Crystal record: Zn2Ga2O5 (P63/mmc)

Zn2Ga2O5 was derived from Zn2In2O5 (P63mc) by replacing In by Ga.

Method
PBEsol: plane-wave DFT (Quantum ESPRESSO), gave the structure
HSE06@PBE: hybrid DFT (GPAW), at the PBEsol geometry
SevenNet-l3i5: machine-learned potential, relaxed for itself
r2SCAN: meta-GGA DFT (VASP), at the PBEsol geometry

Computing times, on virtual CPUs of a shared server
Method | k-points | One run
PBEsol (Quantum ESPRESSO) | 7×7×1 | 2.8 min on 6 CPUs
r2SCAN (VASP) | 7×7×1 | not given
HSE06@PBE (GPAW) | 4×4×1 | not given
SevenNet-l3i5 | n/a | 1.9 s on 1 CPU
One run is the wall time to compute the 18-atom cell from scratch, at fixed geometry with those k-points, plus any analysis of its bands, orbitals and charges, which differs between methods.

Structure
The crystal is hexagonal (P63/mmc). Its primitive cell in extended XYZ format, in Å:
18
Lattice="1.5921 -2.7576 0 1.5921 2.7576 0 0 0 22.4064" pbc="T T T"
O 1.592 0.919 0.629
O 1.592 -0.919 11.832
O 1.592 -0.919 3.276
O 1.592 0.919 14.479
O 1.592 0.919 5.179
O 1.592 -0.919 16.382
O 1.592 -0.919 7.825
O 1.592 0.919 19.029
O 1.592 0.919 9.829
O 1.592 -0.919 21.032
Zn 1.592 -0.919 1.311
Zn 1.592 0.919 12.514
Zn 1.592 0.919 7.144
Zn 1.592 -0.919 18.347
Ga 0 0 4.227
Ga 0 0 15.431
Ga 1.592 -0.919 9.829
Ga 1.592 0.919 21.032

Zn has 4 O at 1.96 to 1.97 Å.

Properties
Band gap (eV): PBEsol gives 1.14, HSE06@PBE gives 3.02, r2SCAN gives 1.66
Formation energy (eV/atom): PBEsol gives −1.693, SevenNet-l3i5 gives −1.629
Volume per atom (Å³): PBEsol gives 10.93, SevenNet-l3i5 gives 11.38
Bulk modulus (GPa): SevenNet-l3i5 gives 161

In PBEsol the gap is direct; the valence edge is mainly O p and Zn d; the conduction edge is mainly Ga s and O s.

Stability
At 0 K, SevenNet-l3i5 finds no imaginary vibration in a supercell of 72 atoms.